Relaxed structures: WVS3Se

Biaxial strain was applied to WVS3Se in the (0001) plane. Positive strain is tensile. The atoms and the rest of the lattice relaxed, so that the only stress is the imposed one.

WVS3Se (P3m1), -0.8% biaxial strain in the (0001) plane, spin-polarized, relaxed in PBE+D3(BJ):
{"group": "P3m1", "cell": {"a": 3.152, "c": 12.137}, "sites": [["S", "1a", 0, 0, 0.6157], ["S", "1a", 0, 0, 0.8753], ["S", "1b", "1/3", "2/3", 0.3793], ["Se", "1b", "1/3", "2/3", 0.1232], ["V", "1a", 0, 0, 0.2611], ["W", "1b", "1/3", "2/3", 0.7454]]}

WVS3Se (P3m1), +0.8% biaxial strain in the (0001) plane, spin-polarized, relaxed in PBE+D3(BJ):
{"group": "P3m1", "cell": {"a": 3.203, "c": 12.067}, "sites": [["S", "1a", 0, 0, 0.6168], ["S", "1a", 0, 0, 0.8748], ["S", "1b", "1/3", "2/3", 0.3784], ["Se", "1b", "1/3", "2/3", 0.1234], ["V", "1a", 0, 0, 0.2608], ["W", "1b", "1/3", "2/3", 0.7457]]}

WVS3Se (P3m1), +1.6% biaxial strain in the (0001) plane, spin-polarized, relaxed in PBE+D3(BJ):
{"group": "P3m1", "cell": {"a": 3.228, "c": 12.034}, "sites": [["S", "1a", 0, 0, 0.6173], ["S", "1a", 0, 0, 0.8746], ["S", "1b", "1/3", "2/3", 0.378], ["Se", "1b", "1/3", "2/3", 0.1235], ["V", "1a", 0, 0, 0.2607], ["W", "1b", "1/3", "2/3", 0.7459]]}

WVS3Se (P3m1), +1.6% biaxial strain in the (0001) plane, other dimensions held, spin-polarized, relaxed in PBE+D3(BJ):
{"group": "P3m1", "cell": {"a": 3.228, "c": 12.102}, "sites": [["S", "1a", 0, 0, 0.6179], ["S", "1a", 0, 0, 0.8738], ["S", "1b", "1/3", "2/3", 0.3775], ["Se", "1b", "1/3", "2/3", 0.1242], ["V", "1a", 0, 0, 0.2608], ["W", "1b", "1/3", "2/3", 0.7458]]}
